Computed properties of Ti2MoGa (Fm-3m)

Ti2MoGa was derived from Ti2MoAl (Fm-3m) by replacing Al by Ga.

VASP relaxed the cell in r2SCAN, with PBE PAW potentials (Ti_sv, Ga_d, Mo_sv), a 500 eV cutoff, Gaussian smearing of 0.1 eV. A copy was also relaxed with PBEsol (VASP).

Computing times, on virtual CPUs of a shared AMD EPYC server
Method | k-points | One run
r2SCAN (VASP) | 10×10×10 | not given
PBEsol (VASP) | 10×10×10 | not given
MVS (VASP) | 10×10×10 | not given
SCAN (GPAW) | 10×10×10 | 3.2 min on 2 CPUs
HSE06 (VASP) | 8×8×8 | not given
PBEsol+DMFT (w2dynamics) | 16×16×16 | not given
One run is the wall time to compute the 4-atom cell from scratch, at fixed geometry with those k-points, plus any analysis of its bands, orbitals and charges, which differs between methods. HSE06 (VASP) takes its exact exchange from every second k-point along each axis. DMFT's k-points and times are for primitive cells, which can have fewer atoms, and one run covers its bands and all the iterations of its loop.

The thermal expansion is from quasi-harmonic theory to first order, for the perfect crystal. Against 74 measured crystals, r2SCAN's mean coefficient was typically 10% off, and one time in ten 30% or more. PBEsol's was no worse, at 9% and 21%. The phonons were computed in supercells, with k-meshes of their own and a smearing of 0.3 eV. The learned potential's expansion is only a rough guide: typically 10% off PBEsol's, and at times a third or more. A metal's electrons add a small part, which the learned potential leaves out. The heat capacity is that of harmonic phonons and any free electrons at the static lattice, with the work of expansion. Against 65 measured crystals, the heat capacity in r2SCAN or PBEsol was typically 1.5% off, and one time in ten 5% or more.

The crystal is cubic (Fm-3m). Its primitive cell in fractional coordinates:
a, b, c = 4.455, 4.455, 4.455 Å; α, β, γ = 60°, 60°, 60°
Ga 0.5 0.5 0.5
Ti 0.25 0.25 0.25
Ti 0.75 0.75 0.75
Mo 0 0 0

At 0 K, r2SCAN finds no imaginary vibration at the zone centre.

Property | Method and value
Formation energy (eV/atom) | r2SCAN gives −0.389, PBEsol gives −0.364
Volume per atom (Å³) | r2SCAN gives 15.63, PBEsol gives 15.23
Mean linear thermal expansion coefficient at 300 K (10⁻⁶/K) | r2SCAN gives 7.58, PBEsol gives 7.91
Heat capacity at constant pressure at 300 K (J/(K·mol of atoms)) | r2SCAN gives 23.6, PBEsol gives 23.7

It has no band gap in r2SCAN, and the states at the Fermi level are mainly Ti d. It has none in HSE06 either. Dynamical mean-field theory (PBEsol+DMFT in w2dynamics; U = 3.2 eV and J = 0.53 eV on Mo d; U = 3.7 eV and J = 0.57 eV on Ti d) describes the paramagnet at 600 K. Such results depend on U and J. The paramagnet is a Fermi liquid. It has a mass enhancement of 1.2 and no large unscreened d moment.